Relaxed structures: TaNb2N3

In TaNb2N3, a fraction x of the Ta atoms was replaced by Zr. Every composition used one cell of 12 atoms with 2 of these sites, and the atoms and the lattice relaxed.

ZrTaNb4N6 (Cm), relaxed in PBEsol (VASP):
{"group": "Cm", "cell": {"a": 5.923, "b": 5.729, "c": 7.817, "beta": 100.9}, "sites": [["N", "4b", 0.0278, 0.2494, 0.1111], ["N", "4b", 0.1952, 0.2566, 0.7807], ["N", "4b", 0.3603, 0.2501, 0.4412], ["Nb", "2a", 0.3049, 0.5, 0.2205], ["Nb", "2a", 0.3053, 0, 0.2205], ["Nb", "2a", 0.4712, 0.5, 0.8913], ["Nb", "2a", 0.4744, 0, 0.8914], ["Ta", "2a", 0.1387, 0.5, 0.5555], ["Zr", "2a", 0.1387, 0, 0.5547]]}

ZrNb2N3 (Amm2), relaxed in r2SCAN (VASP):
{"group": "Amm2", "cell": {"a": 2.884, "b": 3.006, "c": 15.66}, "sites": [["N", "2a", 0, 0, 0.2182], ["N", "2a", 0, 0, 0.5554], ["N", "2a", 0, 0, 0.8928], ["Nb", "2b", 0.5, 0, 0.1095], ["Nb", "2b", 0.5, 0, 0.4477], ["Zr", "2b", 0.5, 0, 0.7766]]}

ZrNb2N3 (started in Amm2), relaxed in PBEsol (VASP):
{"group": "Pm", "cell": {"a": 2.985, "b": 2.865, "c": 7.914, "beta": 100.87}, "sites": [["N", "1a", 0.2177, 0, 0.4352], ["N", "1a", 0.5553, 0, 0.1109], ["N", "1a", 0.8932, 0, 0.7864], ["Nb", "1b", 0.1096, 0.5, 0.2192], ["Nb", "1b", 0.4475, 0.5, 0.895], ["Zr", "1b", 0.7767, 0.5, 0.5533]]}
